Relaxed structures: WMo2VS8

One point defect at a time was put into WMo2VS8: Mo vacancy (site 2 of 2); V-on-Mo antisite (site 2 of 2). The perfect cell has 24 atoms. Its lattice was held, and the atoms relaxed.

WMo2VS8 (Pmm2), relaxed in PBE+D3(BJ) (GPAW):
{"group": "Pmm2", "cell": {"a": 3.15, "b": 11.883, "c": 5.461}, "sites": [["Mo", "1a", 0, 0, 0.8338], ["Mo", "1c", 0.5, 0, 0.3338], ["S", "2g", 0, 0.1315, 0.1673], ["S", "2g", 0, 0.3713, 0.8391], ["S", "2h", 0.5, 0.1316, 0.6669], ["S", "2h", 0.5, 0.3726, 0.3264], ["V", "1b", 0, 0.5, 0.1697], ["W", "1d", 0.5, 0.5, 0.6633]]}

A neutral Mo vacancy (site 2 of 2) in WMo2VS8 (Pmm2), 24-atom cell, spin-polarized, relaxed in PBE+D3(BJ) (GPAW):
{"group": "Amm2", "cell": {"a": 11.883, "b": 6.299, "c": 10.922}, "sites": [["Mo", "2a", 0, 0, 0.8362], ["Mo", "4d", 0, 0.2449, 0.0811], ["S", "4c", 0.1303, 0, 0.6663], ["S", "4c", 0.1304, 0, 0.1647], ["S", "4c", 0.3724, 0, 0.8369], ["S", "4c", 0.3728, 0, 0.3371], ["S", "8f", 0.13, 0.2483, 0.9167], ["S", "8f", 0.3712, 0.2498, 0.5808], ["V", "4e", 0.5, 0.2497, 0.9155], ["W", "2b", 0.5, 0, 0.1684], ["W", "2b", 0.5, 0, 0.6687]]}

A neutral V-on-Mo antisite (site 2 of 2) in WMo2VS8 (Pmm2), 24-atom cell, relaxed in PBE+D3(BJ) (GPAW):
{"group": "Amm2", "cell": {"a": 11.883, "b": 6.299, "c": 10.922}, "sites": [["Mo", "2a", 0, 0, 0.8331], ["Mo", "4d", 0, 0.2497, 0.5833], ["S", "4c", 0.1287, 0, 0.1698], ["S", "4c", 0.1314, 0, 0.6667], ["S", "4c", 0.3723, 0, 0.8366], ["S", "4c", 0.3723, 0, 0.3366], ["S", "8f", 0.1286, 0.2453, 0.415], ["S", "8f", 0.3711, 0.2498, 0.0803], ["V", "2a", 0, 0, 0.3333], ["V", "4e", 0.5, 0.2497, 0.4148], ["W", "2b", 0.5, 0, 0.1683], ["W", "2b", 0.5, 0, 0.6681]]}
